Crystal record: Ti3CoBi (P21/m)

Ti3CoBi was derived from Zr3CoBi (P21/m) by replacing Zr by Ti.

Method
Structure relaxed by r2SCAN in our DFT code. Relaxed separately: the hybrid HSE06 (our DFT code), PBEsol (our DFT code) and the machine-learned potential PET-OMat-S.

Computing times, on virtual CPUs of a shared AMD EPYC server
Method | k-points | One run
r2SCAN (our DFT code) | 5×8×5 | 1.8 min on 1 CPU
r2SCAN (VASP) | 5×8×5 | not given
PBEsol (our DFT code) | 5×8×5 | 78 s on 1 CPU
r2SCAN (our DFT code, second run) | 5×8×5 | 2.9 min on 2 CPUs
HSE06 (our DFT code) | 5×8×5 | 85 s on 8 CPUs
PET-OMat-S | n/a | under 1 s on 1 CPU
One run is the wall time to compute the 10-atom cell from scratch, at fixed geometry with those k-points, plus any analysis of its bands, orbitals and charges, which differs between methods.

The properties listed below are for a state with no moment on Co. HSE06 tends to make a metal's bands too wide and its moments too large, so a GGA is often nearer to measurement. The density of states is a broadened average over interpolated bands, and can be 20% or more from the value at the Fermi level itself.

Structure
The crystal is monoclinic (P21/m). Its primitive cell in POSCAR format:
Ti3CoBi
1.0
7.2338 0 0.1309
0 3.7813 0
-3.1572 0 6.6036
Co Ti Bi
2 6 2
Direct
0.0998 0.75 0.6064
0.9002 0.25 0.3936
0.0227 0.75 0.2514
0.9773 0.25 0.7486
0.3398 0.75 0.9233
0.6602 0.25 0.0767
0.6859 0.75 0.3925
0.3141 0.25 0.6075
0.6864 0.75 0.7971
0.3136 0.25 0.2029

Properties
Property | r2SCAN | HSE06 | PBEsol | PET-OMat-S
Formation energy (eV/atom) | −0.208 | −0.136 | −0.254 | −0.212
Volume per atom (Å³) | 18.22 | 18.07 | 17.40 | 18.29
Bulk modulus (GPa) | n/a | n/a | n/a | 89
Density of states at E_F (states/eV per atom) | 0.88 | 0.40 | 1.16 | n/a
Highest phonon at Γ (cm⁻¹) | n/a | n/a | 329 | 291

It has no band gap in r2SCAN, and the states at the Fermi level are mainly Ti d. It has none in HSE06 either.

Stability
At 0 K, PBEsol finds no imaginary vibration at the zone centre.